Relaxed structures: InP

In InP, one In atom in 16 was replaced by Ti or Te. All runs used one cell of 32 atoms, in which the atoms and the lattice relaxed.

Ti substituting for In in InP (F-43m), 1 in 16, spin-polarized, relaxed in r2SCAN:
{"group": "I-43m", "cell": {"a": 11.784}, "sites": [["In", "6b", 0, 0, 0.5], ["In", "24g", 0.0004, 0.249, 0.751], ["P", "8c", 0.12, 0.12, 0.88], ["P", "24g", 0.125, 0.3746, 0.6254], ["Ti", "2a", 0, 0, 0]]}

Ti substituting for In in InP (F-43m), 1 in 16, spin-polarized, relaxed in PBEsol:
{"group": "I-43m", "cell": {"a": 11.726}, "sites": [["In", "6b", 0, 0, 0.5], ["In", "24g", 0.0003, 0.2488, 0.7512], ["P", "8c", 0.1191, 0.1191, 0.8809], ["P", "24g", 0.1249, 0.3745, 0.6255], ["Ti", "2a", 0, 0, 0]]}

Ti substituting for In in InP (F-43m), 1 in 16, spin-polarized, relaxed in r2SCAN+rVV10:
{"group": "I-43m", "cell": {"a": 11.742}, "sites": [["In", "6b", 0, 0, 0.5], ["In", "24g", 0.0005, 0.249, 0.751], ["P", "8c", 0.12, 0.12, 0.88], ["P", "24g", 0.125, 0.3746, 0.6254], ["Ti", "2a", 0, 0, 0]]}

Te substituting for In in InP (F-43m), 1 in 16, relaxed in r2SCAN:
{"group": "I-43m", "cell": {"a": 11.885}, "sites": [["In", "6b", 0, 0, 0.5], ["In", "24g", 0.0009, 0.2525, 0.2525], ["P", "8c", 0.1333, 0.1333, 0.8667], ["P", "24g", 0.124, 0.124, 0.3747], ["Te", "2a", 0, 0, 0]]}

Te substituting for In in InP (F-43m), 1 in 16, relaxed in PBEsol:
{"group": "I-43m", "cell": {"a": 11.824}, "sites": [["In", "6b", 0, 0, 0.5], ["In", "24g", 0.0011, 0.2524, 0.2524], ["P", "8c", 0.1325, 0.1325, 0.8675], ["P", "24g", 0.1242, 0.1242, 0.3748], ["Te", "2a", 0, 0, 0]]}

Te substituting for In in InP (F-43m), 1 in 16, relaxed in r2SCAN+rVV10:
{"group": "I-43m", "cell": {"a": 11.84}, "sites": [["In", "6b", 0, 0, 0.5], ["In", "24g", 0.001, 0.2525, 0.2525], ["P", "8c", 0.1333, 0.1333, 0.8667], ["P", "24g", 0.124, 0.124, 0.3748], ["Te", "2a", 0, 0, 0]]}
